Relaxed structures: CoNi2Si3

In CoNi2Si3, a fraction x of the Ni atoms was replaced by Pt. Every composition used one cell of 12 atoms with 4 of these sites, and the atoms and the lattice relaxed.

CoNi2Si3 (P21/m), relaxed in r2SCAN (VASP):
{"group": "P2_1/m", "cell": {"a": 5.554, "b": 3.207, "c": 7.58, "beta": 95.64}, "sites": [["Co", "2e", 0.144, 0.75, 0.8015], ["Ni", "2e", 0.1868, 0.25, 0.5228], ["Ni", "2e", 0.471, 0.75, 0.1317], ["Si", "2e", 0.1381, 0.75, 0.2953], ["Si", "2e", 0.1806, 0.25, 0.0242], ["Si", "2e", 0.4756, 0.75, 0.6379]]}

CoNi2Si3 (P21/m), relaxed in PBEsol (VASP):
{"group": "P2_1/m", "cell": {"a": 5.557, "b": 3.202, "c": 7.58, "beta": 95.76}, "sites": [["Co", "2e", 0.1439, 0.75, 0.8015], ["Ni", "2e", 0.1866, 0.25, 0.5229], ["Ni", "2e", 0.4712, 0.75, 0.1316], ["Si", "2e", 0.138, 0.75, 0.2961], ["Si", "2e", 0.1817, 0.25, 0.0243], ["Si", "2e", 0.4749, 0.75, 0.6382]]}

CoNi2Si3 (P21/m), relaxed in BEEF-vdW (VASP):
{"group": "P2_1/m", "cell": {"a": 5.624, "b": 3.226, "c": 7.683, "beta": 95.5}, "sites": [["Co", "2e", 0.1436, 0.75, 0.8017], ["Ni", "2e", 0.1871, 0.25, 0.5234], ["Ni", "2e", 0.4715, 0.75, 0.1322], ["Si", "2e", 0.1389, 0.75, 0.2952], ["Si", "2e", 0.1801, 0.25, 0.0247], ["Si", "2e", 0.4763, 0.75, 0.6375]]}

Co2Ni3PtSi6 (Pm), relaxed in r2SCAN (VASP):
{"group": "Pm", "cell": {"a": 5.653, "b": 3.25, "c": 7.715, "beta": 94.81}, "sites": [["Co", "1a", 0.8687, 0, 0.2052], ["Co", "1b", 0.1367, 0.5, 0.7982], ["Ni", "1a", 0.1922, 0, 0.5254], ["Ni", "1a", 0.5214, 0, 0.8516], ["Ni", "1b", 0.8196, 0.5, 0.4846], ["Pt", "1b", 0.4704, 0.5, 0.129], ["Si", "1a", 0.1655, 0, 0.0163], ["Si", "1a", 0.5375, 0, 0.3751], ["Si", "1a", 0.8615, 0, 0.7049], ["Si", "1b", 0.1315, 0.5, 0.3021], ["Si", "1b", 0.4734, 0.5, 0.6355], ["Si", "1b", 0.8215, 0.5, 0.9721]]}

Co2Ni3PtSi6 (Pm), relaxed in PBEsol (VASP):
{"group": "Pm", "cell": {"a": 5.652, "b": 3.243, "c": 7.705, "beta": 95.07}, "sites": [["Co", "1a", 0.868, 0, 0.2047], ["Co", "1b", 0.1373, 0.5, 0.7983], ["Ni", "1a", 0.1912, 0, 0.5253], ["Ni", "1a", 0.5222, 0, 0.8528], ["Ni", "1b", 0.8192, 0.5, 0.484], ["Pt", "1b", 0.4711, 0.5, 0.1291], ["Si", "1a", 0.167, 0, 0.0169], ["Si", "1a", 0.5369, 0, 0.3745], ["Si", "1a", 0.8616, 0, 0.7039], ["Si", "1b", 0.1319, 0.5, 0.3026], ["Si", "1b", 0.4729, 0.5, 0.6361], ["Si", "1b", 0.8208, 0.5, 0.9718]]}

Co2Ni3PtSi6 (Pm), relaxed in BEEF-vdW (VASP):
{"group": "Pm", "cell": {"a": 5.721, "b": 3.265, "c": 7.812, "beta": 94.77}, "sites": [["Co", "1a", 0.8686, 0, 0.2042], ["Co", "1b", 0.1371, 0.5, 0.7981], ["Ni", "1a", 0.1912, 0, 0.5252], ["Ni", "1a", 0.5224, 0, 0.8527], ["Ni", "1b", 0.8184, 0.5, 0.4834], ["Pt", "1b", 0.4711, 0.5, 0.1305], ["Si", "1a", 0.166, 0, 0.0169], ["Si", "1a", 0.5356, 0, 0.3754], ["Si", "1a", 0.8608, 0, 0.705], ["Si", "1b", 0.1324, 0.5, 0.3014], ["Si", "1b", 0.474, 0.5, 0.6352], ["Si", "1b", 0.8223, 0.5, 0.9719]]}

CoNiPtSi3 (Pm), relaxed in PBEsol (VASP):
{"group": "Pm", "cell": {"a": 5.72, "b": 3.285, "c": 7.833, "beta": 94.73}, "sites": [["Co", "1a", 0.8643, 0, 0.1979], ["Co", "1b", 0.1408, 0.5, 0.8086], ["Ni", "1a", 0.5303, 0, 0.8597], ["Ni", "1b", 0.8051, 0.5, 0.4802], ["Pt", "1a", 0.1876, 0, 0.5229], ["Pt", "1b", 0.4692, 0.5, 0.1285], ["Si", "1a", 0.1689, 0, 0.0168], ["Si", "1a", 0.5422, 0, 0.3677], ["Si", "1a", 0.8601, 0, 0.7091], ["Si", "1b", 0.1227, 0.5, 0.2884], ["Si", "1b", 0.4861, 0.5, 0.6465], ["Si", "1b", 0.8226, 0.5, 0.9736]]}

CoNiPtSi3 (Pm), relaxed in BEEF-vdW (VASP):
{"group": "Pm", "cell": {"a": 5.792, "b": 3.306, "c": 7.943, "beta": 94.41}, "sites": [["Co", "1a", 0.8641, 0, 0.1973], ["Co", "1b", 0.1399, 0.5, 0.8086], ["Ni", "1a", 0.5297, 0, 0.8592], ["Ni", "1b", 0.8048, 0.5, 0.4793], ["Pt", "1a", 0.1898, 0, 0.5231], ["Pt", "1b", 0.4686, 0.5, 0.1302], ["Si", "1a", 0.1672, 0, 0.017], ["Si", "1a", 0.5415, 0, 0.3684], ["Si", "1a", 0.86, 0, 0.7099], ["Si", "1b", 0.1228, 0.5, 0.2876], ["Si", "1b", 0.488, 0.5, 0.646], ["Si", "1b", 0.8235, 0.5, 0.9734]]}

Co2NiPt3Si6 (Pm), relaxed in PBEsol (VASP):
{"group": "Pm", "cell": {"a": 5.794, "b": 3.299, "c": 8.017, "beta": 93.77}, "sites": [["Co", "1a", 0.8736, 0, 0.1988], ["Co", "1b", 0.1262, 0.5, 0.799], ["Ni", "1a", 0.1989, 0, 0.5192], ["Pt", "1a", 0.5179, 0, 0.8527], ["Pt", "1b", 0.4753, 0.5, 0.1394], ["Pt", "1b", 0.8212, 0.5, 0.4867], ["Si", "1a", 0.1675, 0, 0.0189], ["Si", "1a", 0.5272, 0, 0.366], ["Si", "1a", 0.8741, 0, 0.7132], ["Si", "1b", 0.1337, 0.5, 0.295], ["Si", "1b", 0.4553, 0.5, 0.6294], ["Si", "1b", 0.8291, 0.5, 0.9817]]}

Co2NiPt3Si6 (Pm), relaxed in BEEF-vdW (VASP):
{"group": "Pm", "cell": {"a": 5.867, "b": 3.33, "c": 8.108, "beta": 93.65}, "sites": [["Co", "1a", 0.8741, 0, 0.1979], ["Co", "1b", 0.127, 0.5, 0.7996], ["Ni", "1a", 0.1988, 0, 0.5199], ["Pt", "1a", 0.5202, 0, 0.8518], ["Pt", "1b", 0.4746, 0.5, 0.1408], ["Pt", "1b", 0.8187, 0.5, 0.4862], ["Si", "1a", 0.1664, 0, 0.0184], ["Si", "1a", 0.525, 0, 0.3667], ["Si", "1a", 0.8747, 0, 0.7139], ["Si", "1b", 0.1332, 0.5, 0.2941], ["Si", "1b", 0.456, 0.5, 0.6289], ["Si", "1b", 0.8313, 0.5, 0.982]]}

CoPt2Si3 (P21/m), relaxed in PBEsol (VASP):
{"group": "P2_1/m", "cell": {"a": 5.876, "b": 3.329, "c": 8.127, "beta": 93.29}, "sites": [["Co", "2e", 0.1328, 0.75, 0.8089], ["Pt", "2e", 0.1979, 0.25, 0.5202], ["Pt", "2e", 0.4686, 0.75, 0.1385], ["Si", "2e", 0.1227, 0.75, 0.2853], ["Si", "2e", 0.1683, 0.25, 0.0182], ["Si", "2e", 0.4685, 0.75, 0.6418]]}

CoPt2Si3 (P21/m), relaxed in BEEF-vdW (VASP):
{"group": "P2_1/m", "cell": {"a": 5.953, "b": 3.357, "c": 8.232, "beta": 93.16}, "sites": [["Co", "2e", 0.1325, 0.75, 0.8095], ["Pt", "2e", 0.2, 0.25, 0.5203], ["Pt", "2e", 0.4675, 0.75, 0.14], ["Si", "2e", 0.1221, 0.75, 0.2842], ["Si", "2e", 0.1668, 0.25, 0.0181], ["Si", "2e", 0.4695, 0.75, 0.6414]]}
